Relaxed structures: Ga4NP2As

One point defect at a time was put into Ga4NP2As: P-on-N antisite; Ga vacancy (next to 4 P); As vacancy. The perfect cell has 32 atoms. Its lattice was held, and the atoms relaxed.

A neutral P-on-N antisite in Ga4NP2As (Pmm2), 32-atom cell, relaxed in r2SCAN:
{"group": "Fmm2", "cell": {"a": 7.481, "b": 14.965, "c": 20.872}, "sites": [["As", "16e", 0.2465, 0.1266, 0.4455], ["Ga", "8b", 0.25, 0.25, 0.0181], ["Ga", "8b", 0.25, 0.25, 0.2462], ["Ga", "8c", 0, 0.123, 0.8766], ["Ga", "8c", 0, 0.1236, 0.6115], ["Ga", "8c", 0, 0.1279, 0.3747], ["Ga", "8c", 0, 0.1431, 0.117], ["Ga", "8d", 0.2222, 0, 0.5126], ["Ga", "8d", 0.2462, 0, 0.243], ["N", "4a", 0, 0, 0.5651], ["N", "8c", 0, 0.244, 0.5649], ["P", "4a", 0, 0, 0.0658], ["P", "4a", 0, 0, 0.3108], ["P", "4a", 0, 0, 0.8085], ["P", "8c", 0, 0.2483, 0.8108], ["P", "16e", 0.2473, 0.1275, 0.6793]]}

A neutral P-on-N antisite in Ga4NP2As (Pmm2), 32-atom cell, relaxed in PBEsol:
{"group": "Fmm2", "cell": {"a": 7.471, "b": 14.938, "c": 20.825}, "sites": [["As", "16e", 0.2467, 0.1267, 0.5544], ["Ga", "8b", 0.25, 0.25, 0.2538], ["Ga", "8b", 0.25, 0.25, 0.4815], ["Ga", "8c", 0, 0.1226, 0.1236], ["Ga", "8c", 0, 0.1232, 0.3887], ["Ga", "8c", 0, 0.1281, 0.6253], ["Ga", "8c", 0, 0.1437, 0.8831], ["Ga", "8d", 0.2222, 0, 0.4871], ["Ga", "8d", 0.2455, 0, 0.7572], ["N", "4a", 0, 0, 0.4346], ["N", "8c", 0, 0.2435, 0.4352], ["P", "4a", 0, 0, 0.192], ["P", "4a", 0, 0, 0.6891], ["P", "4a", 0, 0, 0.9337], ["P", "8c", 0, 0.2482, 0.1893], ["P", "16e", 0.2473, 0.1275, 0.3208]]}

A neutral P-on-N antisite in Ga4NP2As (Pmm2), 32-atom cell, relaxed in r2SCAN+SOC:
{"group": "Fmm2", "cell": {"a": 7.48, "b": 14.965, "c": 20.868}, "sites": [["As", "16e", 0.2464, 0.1267, 0.5545], ["Ga", "8b", 0.25, 0.25, 0.2538], ["Ga", "8b", 0.25, 0.25, 0.4819], ["Ga", "8c", 0, 0.123, 0.1234], ["Ga", "8c", 0, 0.1236, 0.3885], ["Ga", "8c", 0, 0.1279, 0.6254], ["Ga", "8c", 0, 0.1431, 0.883], ["Ga", "8d", 0.2222, 0, 0.4874], ["Ga", "8d", 0.2463, 0, 0.757], ["N", "4a", 0, 0, 0.4349], ["N", "8c", 0, 0.244, 0.4351], ["P", "4a", 0, 0, 0.1914], ["P", "4a", 0, 0, 0.6892], ["P", "4a", 0, 0, 0.9342], ["P", "8c", 0, 0.2483, 0.1892], ["P", "16e", 0.2473, 0.1275, 0.3207]]}

A neutral Ga vacancy (next to 4 P) in Ga4NP2As (Pmm2), 32-atom cell, relaxed in r2SCAN:
{"group": "Fmm2", "cell": {"a": 7.481, "b": 14.965, "c": 20.872}, "sites": [["As", "8c", 0, 0.1252, 0.1983], ["As", "8c", 0, 0.1263, 0.6973], ["Ga", "4a", 0, 0, 0.2704], ["Ga", "4a", 0, 0, 0.7687], ["Ga", "4a", 0, 0, 0.9966], ["Ga", "8c", 0, 0.2404, 0.4914], ["Ga", "8c", 0, 0.2498, 0.7718], ["Ga", "16e", 0.2472, 0.1228, 0.3622], ["Ga", "16e", 0.2487, 0.1209, 0.1244], ["N", "8b", 0.25, 0.25, 0.3165], ["N", "8d", 0.2464, 0, 0.8144], ["P", "8b", 0.25, 0.25, 0.0601], ["P", "8c", 0, 0.1071, 0.4291], ["P", "8c", 0, 0.1275, 0.9281], ["P", "8d", 0.2287, 0, 0.5556]]}

A neutral Ga vacancy (next to 4 P) in Ga4NP2As (Pmm2), 32-atom cell, relaxed in PBEsol:
{"group": "Fmm2", "cell": {"a": 7.471, "b": 14.938, "c": 20.825}, "sites": [["As", "8c", 0, 0.1249, 0.8025], ["As", "8c", 0, 0.1263, 0.3029], ["Ga", "4a", 0, 0, 0.0029], ["Ga", "4a", 0, 0, 0.2303], ["Ga", "4a", 0, 0, 0.7289], ["Ga", "8c", 0, 0.24, 0.5094], ["Ga", "8c", 0, 0.2499, 0.2274], ["Ga", "16e", 0.2449, 0.1229, 0.6371], ["Ga", "16e", 0.2495, 0.1197, 0.8766], ["N", "8b", 0.25, 0.25, 0.1829], ["N", "8d", 0.2473, 0, 0.1852], ["P", "8b", 0.25, 0.25, 0.4403], ["P", "8c", 0, 0.1034, 0.5682], ["P", "8c", 0, 0.1272, 0.0717], ["P", "8d", 0.2196, 0, 0.4476]]}

A neutral Ga vacancy (next to 4 P) in Ga4NP2As (Pmm2), 32-atom cell, relaxed in r2SCAN+SOC:
{"group": "Fmm2", "cell": {"a": 7.48, "b": 14.965, "c": 20.868}, "sites": [["As", "8c", 0, 0.1252, 0.8017], ["As", "8c", 0, 0.1263, 0.3027], ["Ga", "4a", 0, 0, 0.0034], ["Ga", "4a", 0, 0, 0.2312], ["Ga", "4a", 0, 0, 0.7296], ["Ga", "8c", 0, 0.2405, 0.5086], ["Ga", "8c", 0, 0.2498, 0.2282], ["Ga", "16e", 0.2472, 0.1228, 0.6378], ["Ga", "16e", 0.2487, 0.1209, 0.8756], ["N", "8b", 0.25, 0.25, 0.1835], ["N", "8d", 0.2464, 0, 0.1856], ["P", "8b", 0.25, 0.25, 0.44], ["P", "8c", 0, 0.1072, 0.5709], ["P", "8c", 0, 0.1274, 0.0719], ["P", "8d", 0.2286, 0, 0.4444]]}

A neutral As vacancy in Ga4NP2As (Pmm2), 32-atom cell, relaxed in r2SCAN:
{"group": "Fmm2", "cell": {"a": 7.481, "b": 14.965, "c": 20.872}, "sites": [["As", "4a", 0, 0, 0.8216], ["As", "8c", 0, 0.234, 0.3273], ["Ga", "8b", 0.25, 0.25, 0.2562], ["Ga", "8b", 0.25, 0.25, 0.4821], ["Ga", "8c", 0, 0.0948, 0.3939], ["Ga", "8c", 0, 0.1248, 0.6176], ["Ga", "8c", 0, 0.1282, 0.1184], ["Ga", "8c", 0, 0.1286, 0.8944], ["Ga", "8d", 0.2435, 0, 0.9867], ["Ga", "8d", 0.2474, 0, 0.2478], ["N", "16e", 0.2431, 0.1216, 0.9391], ["P", "4a", 0, 0, 0.056], ["P", "4a", 0, 0, 0.5518], ["P", "8c", 0, 0.2491, 0.5497], ["P", "16e", 0.2498, 0.1281, 0.6858]]}

A neutral As vacancy in Ga4NP2As (Pmm2), 32-atom cell, relaxed in PBEsol:
{"group": "Fmm2", "cell": {"a": 7.471, "b": 14.938, "c": 20.825}, "sites": [["As", "4a", 0, 0, 0.429], ["As", "8c", 0, 0.2338, 0.9225], ["Ga", "8b", 0.25, 0.25, 0.2685], ["Ga", "8b", 0.25, 0.25, 0.4939], ["Ga", "8c", 0, 0.0946, 0.8561], ["Ga", "8c", 0, 0.1244, 0.6321], ["Ga", "8c", 0, 0.1282, 0.3557], ["Ga", "8c", 0, 0.1286, 0.1318], ["Ga", "8d", 0.2402, 0, 0.0009], ["Ga", "8d", 0.2433, 0, 0.2634], ["N", "16e", 0.2437, 0.1215, 0.3111], ["P", "4a", 0, 0, 0.194], ["P", "4a", 0, 0, 0.6984], ["P", "8c", 0, 0.2488, 0.7006], ["P", "16e", 0.2496, 0.1278, 0.0641]]}

A neutral As vacancy in Ga4NP2As (Pmm2), 32-atom cell, relaxed in r2SCAN+SOC:
{"group": "Fmm2", "cell": {"a": 7.48, "b": 14.965, "c": 20.868}, "sites": [["As", "4a", 0, 0, 0.4284], ["As", "8c", 0, 0.234, 0.9227], ["Ga", "8b", 0.25, 0.25, 0.2679], ["Ga", "8b", 0.25, 0.25, 0.4938], ["Ga", "8c", 0, 0.0948, 0.8561], ["Ga", "8c", 0, 0.1248, 0.6324], ["Ga", "8c", 0, 0.1282, 0.1317], ["Ga", "8c", 0, 0.1286, 0.3556], ["Ga", "8d", 0.2435, 0, 0.2633], ["Ga", "8d", 0.2473, 0, 0.0022], ["N", "16e", 0.2431, 0.1216, 0.3109], ["P", "4a", 0, 0, 0.194], ["P", "4a", 0, 0, 0.6982], ["P", "8c", 0, 0.2491, 0.7003], ["P", "16e", 0.2498, 0.1281, 0.5642]]}
